Relaxed structures: V2NbMoO8

Biaxial strain was applied to V2NbMoO8 in the (100) plane. Positive strain is tensile. Indices refer to the conventional cell of the ordered crystal (Cmmm). The atoms and the rest of the lattice relaxed, so that the only stress is the imposed one.

V2NbMoO8 (Cmmm), -2% biaxial strain in the (100) plane, spin-polarized, relaxed in PBE (VASP):
{"group": "Cmmm", "cell": {"a": 6.628, "b": 6.677, "c": 5.703}, "sites": [["Mo", "2a", 0, 0, 0], ["Nb", "2d", 0, 0, 0.5], ["O", "4i", 0, 0.2945, 0], ["O", "4j", 0, 0.3013, 0.5], ["O", "8o", 0.2127, 0, 0.2476], ["V", "4l", 0, 0.5, 0.243]]}

V2NbMoO8 (Cmmm), -1% biaxial strain in the (100) plane, spin-polarized, relaxed in PBE (VASP):
{"group": "Cmmm", "cell": {"a": 6.654, "b": 6.695, "c": 5.761}, "sites": [["Mo", "2a", 0, 0, 0], ["Nb", "2d", 0, 0, 0.5], ["O", "4g", 0.2047, 0.5, 0], ["O", "4h", 0.1979, 0.5, 0.5], ["O", "8n", 0, 0.211, 0.2477], ["V", "4l", 0, 0.5, 0.243]]}

V2NbMoO8 (Cmmm), +1% biaxial strain in the (100) plane, spin-polarized, relaxed in PBE (VASP):
{"group": "Cmmm", "cell": {"a": 6.61, "b": 6.831, "c": 5.878}, "sites": [["Mo", "2a", 0, 0, 0], ["Nb", "2d", 0, 0, 0.5], ["O", "4g", 0.2027, 0.5, 0], ["O", "4h", 0.1961, 0.5, 0.5], ["O", "8n", 0, 0.2061, 0.2484], ["V", "4l", 0, 0.5, 0.2432]]}

V2NbMoO8 (Cmmm), +2% biaxial strain in the (100) plane, spin-polarized, relaxed in PBE (VASP) (doubtful):
{"group": "Cmmm", "cell": {"a": 6.589, "b": 6.898, "c": 5.936}, "sites": [["Mo", "2a", 0, 0, 0], ["Nb", "2d", 0, 0, 0.5], ["O", "4g", 0.2017, 0.5, 0], ["O", "4h", 0.1951, 0.5, 0.5], ["O", "8n", 0, 0.2029, 0.2491], ["V", "4l", 0, 0.5, 0.2434]]}

V2NbMoO8 (Cmmm), +2% biaxial strain in the (100) plane, other dimensions held, spin-polarized, relaxed in PBE (VASP):
{"group": "Cmmm", "cell": {"a": 6.632, "b": 6.898, "c": 5.936}, "sites": [["Mo", "2a", 0, 0, 0], ["Nb", "2d", 0, 0, 0.5], ["O", "4g", 0.202, 0.5, 0], ["O", "4h", 0.1955, 0.5, 0.5], ["O", "8n", 0, 0.2028, 0.2491], ["V", "4l", 0, 0.5, 0.2435]]}
